Relaxed structures: BaRuIrAs2

In BaRuIrAs2, a fraction x of the Ru atoms was replaced by Ni. Every composition used one cell of 15 atoms with 3 of these sites, and the atoms and the lattice relaxed.

BaRuIrAs2 (I-4m2), relaxed in PBEsol:
{"group": "I-4m2", "cell": {"a": 4.091, "c": 12.47}, "sites": [["As", "4e", 0, 0, 0.3549], ["Ba", "2a", 0, 0, 0], ["Ir", "2c", 0, 0.5, 0.25], ["Ru", "2d", 0, 0.5, 0.75]]}

Ba3NiRu2Ir3As6 (F222), relaxed in PBEsol:
{"group": "F222", "cell": {"a": 5.767, "b": 12.537, "c": 17.114}, "sites": [["As", "8f", 0, 0.1449, 0], ["As", "16k", 0.0015, 0.1442, 0.332], ["Ba", "4b", 0, 0, 0.5], ["Ba", "8g", 0, 0, 0.1671], ["Ir", "4d", 0.25, 0.25, 0.75], ["Ir", "8h", 0.25, 0.25, 0.0852], ["Ni", "4c", 0.25, 0.25, 0.25], ["Ru", "8h", 0.25, 0.25, 0.5842]]}

Ba3Ni2RuIr3As6 (F222), relaxed in PBEsol:
{"group": "F222", "cell": {"a": 5.741, "b": 12.617, "c": 16.869}, "sites": [["As", "8f", 0, 0.1424, 0], ["As", "16k", 0.0018, 0.1446, 0.6651], ["Ba", "4b", 0, 0, 0.5], ["Ba", "8g", 0, 0, 0.1668], ["Ir", "4d", 0.25, 0.25, 0.75], ["Ir", "8h", 0.25, 0.25, 0.081], ["Ni", "8h", 0.25, 0.25, 0.5818], ["Ru", "4c", 0.25, 0.25, 0.25]]}

BaNiIrAs2 (F222), relaxed in r2SCAN (doubtful: the cells may differ in a second way, such as a distortion that only some of them made, so their differences needn't come from the stated change):
{"group": "F222", "cell": {"a": 5.543, "b": 5.993, "c": 12.651}, "sites": [["As", "8g", 0, 0, 0.3514], ["Ba", "4a", 0, 0, 0], ["Ir", "4d", 0.25, 0.25, 0.75], ["Ni", "4c", 0.25, 0.25, 0.25]]}

BaNiIrAs2 (F222), relaxed in PBEsol (doubtful: the cells may differ in a second way, such as a distortion that only some of them made, so their differences needn't come from the stated change):
{"group": "F222", "cell": {"a": 5.55, "b": 5.768, "c": 12.594}, "sites": [["As", "8g", 0, 0, 0.3559], ["Ba", "4a", 0, 0, 0], ["Ir", "4d", 0.25, 0.25, 0.75], ["Ni", "4c", 0.25, 0.25, 0.25]]}
